Relaxed structures: NiCu3Al2

In NiCu3Al2, every Ni atom was replaced by Co, Ru, Ag or Ir. Each began in the structure of NiCu3Al2, and the atoms and the lattice relaxed within its symmetry.

NiCu3Al2 (Cmmm), relaxed in r2SCAN (our DFT code):
{"group": "Cmmm", "cell": {"a": 3.818, "b": 11.147, "c": 3.409}, "sites": [["Al", "4j", 0, 0.156, 0.5], ["Cu", "2c", 0, 0.5, 0.5], ["Cu", "4i", 0, 0.3324, 0], ["Ni", "2a", 0, 0, 0]]}

NiCu3Al2 (Cmmm), relaxed in PBEsol (our DFT code):
{"group": "Cmmm", "cell": {"a": 3.799, "b": 11.114, "c": 3.417}, "sites": [["Al", "4j", 0, 0.1557, 0.5], ["Cu", "2c", 0, 0.5, 0.5], ["Cu", "4i", 0, 0.3325, 0], ["Ni", "2a", 0, 0, 0]]}

NiCu3Al2 (Cmmm), relaxed in vdW-DF3-opt2 (Quantum ESPRESSO):
{"group": "Cmmm", "cell": {"a": 3.816, "b": 11.157, "c": 3.431}, "sites": [["Al", "4j", 0, 0.1557, 0.5], ["Cu", "2c", 0, 0.5, 0.5], ["Cu", "4i", 0, 0.332, 0], ["Ni", "2a", 0, 0, 0]]}

NiCu3Al2 (Cmmm), relaxed in LDA (VASP):
{"group": "Cmmm", "cell": {"a": 3.77, "b": 11.023, "c": 3.377}, "sites": [["Al", "4j", 0, 0.1556, 0.5], ["Cu", "2c", 0, 0.5, 0.5], ["Cu", "4i", 0, 0.3326, 0], ["Ni", "2a", 0, 0, 0]]}

NiCu3Al2 (Cmmm), relaxed in r2SCAN+rVV10 (our DFT code):
{"group": "Cmmm", "cell": {"a": 3.806, "b": 11.114, "c": 3.401}, "sites": [["Al", "4j", 0, 0.1561, 0.5], ["Cu", "2c", 0, 0.5, 0.5], ["Cu", "4i", 0, 0.3325, 0], ["Ni", "2a", 0, 0, 0]]}

NiCu3Al2 (Cmmm), relaxed in HSE06 (our DFT code):
{"group": "Cmmm", "cell": {"a": 3.868, "b": 11.325, "c": 3.392}, "sites": [["Al", "4j", 0, 0.1538, 0.5], ["Cu", "2c", 0, 0.5, 0.5], ["Cu", "4i", 0, 0.3312, 0], ["Ni", "2a", 0, 0, 0]]}

NiCu3Al2 (Cmmm), relaxed in optB88-vdW (SIESTA):
{"group": "Cmmm", "cell": {"a": 3.877, "b": 11.291, "c": 3.457}, "sites": [["Al", "4j", 0, 0.1562, 0.5], ["Cu", "2c", 0, 0.5, 0.5], ["Cu", "4i", 0, 0.3332, 0], ["Ni", "2a", 0, 0, 0]]}

CoCu3Al2 (Cmmm), relaxed in PBEsol (our DFT code):
{"group": "Cmmm", "cell": {"a": 3.746, "b": 10.874, "c": 3.522}, "sites": [["Al", "4j", 0, 0.153, 0.5], ["Co", "2a", 0, 0, 0], ["Cu", "2c", 0, 0.5, 0.5], ["Cu", "4i", 0, 0.3324, 0]]}

CoCu3Al2 (Cmmm), relaxed in r2SCAN+rVV10 (our DFT code):
{"group": "Cmmm", "cell": {"a": 3.752, "b": 10.842, "c": 3.517}, "sites": [["Al", "4j", 0, 0.1533, 0.5], ["Co", "2a", 0, 0, 0], ["Cu", "2c", 0, 0.5, 0.5], ["Cu", "4i", 0, 0.3322, 0]]}

RuCu3Al2 (Cmmm), relaxed in PBEsol (our DFT code):
{"group": "Cmmm", "cell": {"a": 3.782, "b": 10.865, "c": 3.698}, "sites": [["Al", "4j", 0, 0.1552, 0.5], ["Cu", "2c", 0, 0.5, 0.5], ["Cu", "4i", 0, 0.3278, 0], ["Ru", "2a", 0, 0, 0]]}

RuCu3Al2 (Cmmm), relaxed in r2SCAN+rVV10 (our DFT code):
{"group": "Cmmm", "cell": {"a": 3.804, "b": 10.787, "c": 3.699}, "sites": [["Al", "4j", 0, 0.1554, 0.5], ["Cu", "2c", 0, 0.5, 0.5], ["Cu", "4i", 0, 0.3272, 0], ["Ru", "2a", 0, 0, 0]]}

AgCu3Al2 (Cmmm), relaxed in PBEsol (our DFT code):
{"group": "Cmmm", "cell": {"a": 3.805, "b": 11.571, "c": 3.618}, "sites": [["Ag", "2a", 0, 0, 0], ["Al", "4j", 0, 0.1659, 0.5], ["Cu", "2c", 0, 0.5, 0.5], ["Cu", "4i", 0, 0.3268, 0]]}

AgCu3Al2 (Cmmm), relaxed in r2SCAN+rVV10 (our DFT code):
{"group": "Cmmm", "cell": {"a": 3.818, "b": 11.608, "c": 3.595}, "sites": [["Ag", "2a", 0, 0, 0], ["Al", "4j", 0, 0.1667, 0.5], ["Cu", "2c", 0, 0.5, 0.5], ["Cu", "4i", 0, 0.3269, 0]]}

IrCu3Al2 (Cmmm), relaxed in PBEsol (our DFT code):
{"group": "Cmmm", "cell": {"a": 3.791, "b": 11.018, "c": 3.674}, "sites": [["Al", "4j", 0, 0.1573, 0.5], ["Cu", "2c", 0, 0.5, 0.5], ["Cu", "4i", 0, 0.3293, 0], ["Ir", "2a", 0, 0, 0]]}

IrCu3Al2 (Cmmm), relaxed in vdW-DF3-opt2 (Quantum ESPRESSO):
{"group": "Cmmm", "cell": {"a": 3.816, "b": 11.053, "c": 3.688}, "sites": [["Al", "4j", 0, 0.1575, 0.5], ["Cu", "2c", 0, 0.5, 0.5], ["Cu", "4i", 0, 0.3287, 0], ["Ir", "2a", 0, 0, 0]]}

IrCu3Al2 (Cmmm), relaxed in LDA (VASP):
{"group": "Cmmm", "cell": {"a": 3.757, "b": 10.942, "c": 3.655}, "sites": [["Al", "4j", 0, 0.1576, 0.5], ["Cu", "2c", 0, 0.5, 0.5], ["Cu", "4i", 0, 0.3289, 0], ["Ir", "2a", 0, 0, 0]]}

IrCu3Al2 (Cmmm), relaxed in r2SCAN+rVV10 (our DFT code):
{"group": "Cmmm", "cell": {"a": 3.804, "b": 10.966, "c": 3.674}, "sites": [["Al", "4j", 0, 0.1575, 0.5], ["Cu", "2c", 0, 0.5, 0.5], ["Cu", "4i", 0, 0.3289, 0], ["Ir", "2a", 0, 0, 0]]}

IrCu3Al2 (Cmmm), relaxed in HSE06 (our DFT code):
{"group": "Cmmm", "cell": {"a": 3.869, "b": 10.875, "c": 3.744}, "sites": [["Al", "4j", 0, 0.1548, 0.5], ["Cu", "2c", 0, 0.5, 0.5], ["Cu", "4i", 0, 0.3286, 0], ["Ir", "2a", 0, 0, 0]]}

IrCu3Al2 (Cmmm), relaxed in optB88-vdW (SIESTA):
{"group": "Cmmm", "cell": {"a": 3.877, "b": 11.124, "c": 3.73}, "sites": [["Al", "4j", 0, 0.1575, 0.5], ["Cu", "2c", 0, 0.5, 0.5], ["Cu", "4i", 0, 0.3294, 0], ["Ir", "2a", 0, 0, 0]]}

RuCu3Al2 (Cmmm), held on the lattice of NiCu3Al2, relaxed in r2SCAN (our DFT code):
{"group": "Cmmm", "cell": {"a": 3.819, "b": 11.147, "c": 3.409}, "sites": [["Al", "4j", 0, 0.1594, 0.5], ["Cu", "2c", 0, 0.5, 0.5], ["Cu", "4i", 0, 0.3285, 0], ["Ru", "2a", 0, 0, 0]]}

RuCu3Al2 (Cmmm), held on the lattice of NiCu3Al2, relaxed in PBEsol (our DFT code):
{"group": "Cmmm", "cell": {"a": 3.798, "b": 11.104, "c": 3.421}, "sites": [["Al", "4j", 0, 0.159, 0.5], ["Cu", "2c", 0, 0.5, 0.5], ["Cu", "4i", 0, 0.3288, 0], ["Ru", "2a", 0, 0, 0]]}

RuCu3Al2 (Cmmm), held on the lattice of NiCu3Al2, relaxed in r2SCAN+rVV10 (our DFT code):
{"group": "Cmmm", "cell": {"a": 3.806, "b": 11.116, "c": 3.4}, "sites": [["Al", "4j", 0, 0.1596, 0.5], ["Cu", "2c", 0, 0.5, 0.5], ["Cu", "4i", 0, 0.3286, 0], ["Ru", "2a", 0, 0, 0]]}
